Relaxed structures: Nb4Mo2Si3Ge

The Ge and Si atoms of Nb4Mo2Si3Ge were arranged in different patterns on the sites that they share. All patterns used one cell of 20 atoms with 8 of these sites, and the atoms and the lattice relaxed.

Nb4Mo2Si3Ge (Amm2), relaxed in r2SCAN+D3(BJ):
{"group": "Amm2", "cell": {"a": 3.523, "b": 9.327, "c": 9.32}, "sites": [["Ge", "2b", 0.5, 0, 0.8688], ["Mo", "4e", 0.5, 0.2479, 0.2489], ["Nb", "2a", 0, 0, 0.3303], ["Nb", "2a", 0, 0, 0.664], ["Nb", "4d", 0, 0.1724, 0.0043], ["Si", "2b", 0.5, 0, 0.1322], ["Si", "4e", 0.5, 0.1297, 0.4991]]}

Nb4Mo2Si3Ge (Cm), relaxed in PBEsol:
{"group": "Cm", "cell": {"a": 13.179, "b": 7.043, "c": 9.321, "beta": 134.99}, "sites": [["Ge", "2a", 0.3654, 0.5, 0.3664], ["Ge", "2a", 0.4992, 0, 0.1307], ["Mo", "2a", 0.2473, 0, 0.9983], ["Mo", "2a", 0.2475, 0.5, 0.9952], ["Mo", "2a", 0.2496, 0, 0.4995], ["Mo", "2a", 0.2496, 0.5, 0.5032], ["Nb", "4b", 0.0009, 0.2516, 0.6711], ["Nb", "4b", 0.0012, 0.2483, 0.3335], ["Nb", "4b", 0.1665, 0.2433, 0.1646], ["Nb", "4b", 0.3286, 0.2528, 0.8266], ["Si", "2a", 0.1284, 0.5, 0.6283], ["Si", "2a", 0.133, 0, 0.634], ["Si", "2a", 0.3696, 0, 0.3693], ["Si", "2a", 0.4979, 0.5, 0.8667], ["Si", "2a", 0.4979, 0.5, 0.129], ["Si", "2a", 0.4993, 0, 0.8668]]}

Nb4Mo2Si3Ge (Imma), relaxed in PBEsol:
{"group": "Imma", "cell": {"a": 7.039, "b": 9.328, "c": 9.317}, "sites": [["Ge", "4e", 0, 0.25, 0.3822], ["Mo", "4a", 0, 0, 0], ["Mo", "4b", 0, 0, 0.5], ["Nb", "8g", 0.25, 0.0781, 0.25], ["Nb", "8i", 0.246, 0.25, 0.9166], ["Si", "4e", 0, 0.25, 0.1173], ["Si", "8h", 0, 0.1196, 0.7484]]}

Nb4Mo2Si3Ge (Immm), relaxed in PBEsol:
{"group": "Immm", "cell": {"a": 7.042, "b": 9.317, "c": 9.324}, "sites": [["Ge", "4g", 0, 0.3652, 0], ["Mo", "8l", 0, 0.2482, 0.2519], ["Nb", "8m", 0.2456, 0, 0.3284], ["Nb", "8n", 0.2455, 0.3334, 0.5], ["Si", "4h", 0, 0.1298, 0.5], ["Si", "4i", 0, 0, 0.1288], ["Si", "4j", 0, 0.5, 0.3678]]}

Nb4Mo2Si3Ge (Immm), relaxed in r2SCAN+D3(BJ):
{"group": "Immm", "cell": {"a": 7.053, "b": 9.314, "c": 9.325}, "sites": [["Ge", "4g", 0, 0.1342, 0], ["Mo", "8l", 0, 0.2518, 0.2519], ["Nb", "8m", 0.2455, 0.5, 0.3278], ["Nb", "8n", 0.2456, 0.1669, 0.5], ["Si", "4h", 0, 0.3708, 0.5], ["Si", "4i", 0, 0, 0.3685], ["Si", "4j", 0, 0.5, 0.1281]]}
